Nb5Cu2 (I4/mmm)

This crystal was derived from Nb5Au2 (I4/mmm) by replacing Au by Cu.

Method
VASP relaxed the cell in r2SCAN, with PBE PAW potentials (Cu, Nb_sv), a 500 eV cutoff, Gaussian smearing of 0.1 eV. A copy was also relaxed with PBEsol (Quantum ESPRESSO) and the machine-learned potential PET-OMat-S.

Computing times, on virtual CPUs of a shared Intel Xeon server
Method | k-points | One run
r2SCAN (VASP) | 12×12×12 | not given
PBEsol (Quantum ESPRESSO) | 12×12×12 | 4.3 min on 16 CPUs
PET-OMat-S | n/a | under 1 s on 1 CPU
One run is the wall time to compute the 7-atom cell from scratch, at fixed geometry with those k-points, plus any analysis of its bands, orbitals and charges, which differs between methods.

The density of states is a broadened average over interpolated bands, and can be 20% or more from the value at the Fermi level itself.

Structure
Tetragonal, I4/mmm (No. 139), with a = 3.286 Å, c = 21.197 Å
Nb 2a (0, 0, 0), 4e (0, 0, 0.1528), 4e (0, 0, 0.4213)
Cu 4e (0, 0, 0.2789)

Properties
Method | Formation energy (eV/atom) | Volume per atom (Å³) | Bulk modulus (GPa) | Density of states at E_F (states/eV per atom)
r2SCAN | 0.042 | 16.35 | n/a | 0.91
PBEsol | 0.037 | 15.92 | n/a | 0.93
PET-OMat-S | 0.048 | 16.69 | 160 | n/a

It has no band gap in r2SCAN, and the states at the Fermi level are mainly Nb d.

Stability
At 0 K, PET-OMat-S finds no imaginary vibration in a supercell of 28 atoms. In r2SCAN it is unstable against its elements.